Relaxed structures: Bi2SiO5

Shear strain was applied to Bi2SiO5 between [001] and [100]. The strain is the decrease of the right angle between them, in hundredths of a radian. Indices refer to the conventional cell of the ordered crystal (Cmc21). Only the atoms relaxed in the strained cells.

Bi2SiO5 (Cmc21), relaxed in PBE (Quantum ESPRESSO):
{"group": "Cmc2_1", "cell": {"a": 15.437, "b": 5.569, "c": 5.415}, "sites": [["Bi", "8b", 0.1661, 0.2191, 0.7334], ["O", "4a", 0, 0.4781, 0.0445], ["O", "8b", 0.0903, 0.1761, 0.3293], ["O", "8b", 0.2492, 0.4885, 0.5094], ["Si", "4a", 0, 0.3239, 0.3094]]}

Bi2SiO5 (Cmc21), +1.2% shear strain between [001] and [100], relaxed in PBE (Quantum ESPRESSO):
{"group": "Cc", "cell": {"a": 15.437, "b": 5.569, "c": 5.414, "beta": 90.69}, "sites": [["Bi", "4a", 0.1664, 0.2193, 0.7313], ["Bi", "4a", 0.3343, 0.2812, 0.2357], ["O", "4a", 0.0001, 0.4784, 0.0447], ["O", "4a", 0.0898, 0.1748, 0.3305], ["O", "4a", 0.2495, 0.4881, 0.5085], ["O", "4a", 0.2512, 0.011, 0.0103], ["O", "4a", 0.4092, 0.3228, 0.8277], ["Si", "4a", 0.4997, 0.1762, 0.8094]]}

Bi2SiO5 (Cmc21), +2.4% shear strain between [001] and [100], relaxed in PBE (Quantum ESPRESSO):
{"group": "Cc", "cell": {"a": 15.438, "b": 5.569, "c": 5.415, "beta": 91.38}, "sites": [["Bi", "4a", 0.1668, 0.2195, 0.7295], ["Bi", "4a", 0.3346, 0.2816, 0.2386], ["O", "4a", 0.0001, 0.4788, 0.0447], ["O", "4a", 0.0893, 0.1736, 0.3313], ["O", "4a", 0.2498, 0.4878, 0.5078], ["O", "4a", 0.2515, 0.0105, 0.0114], ["O", "4a", 0.4086, 0.3218, 0.8256], ["Si", "4a", 0.4993, 0.1762, 0.8091]]}

Bi2SiO5 (Cmc21), +3.6% shear strain between [001] and [100], relaxed in PBE (Quantum ESPRESSO):
{"group": "Cc", "cell": {"a": 15.439, "b": 5.569, "c": 5.415, "beta": 92.06}, "sites": [["Bi", "4a", 0.1671, 0.2195, 0.7282], ["Bi", "4a", 0.3348, 0.282, 0.2425], ["O", "4a", 0.0003, 0.4794, 0.0445], ["O", "4a", 0.0888, 0.1723, 0.3318], ["O", "4a", 0.25, 0.4876, 0.5073], ["O", "4a", 0.2519, 0.0099, 0.0128], ["O", "4a", 0.4081, 0.3207, 0.8225], ["Si", "4a", 0.499, 0.1763, 0.8084]]}
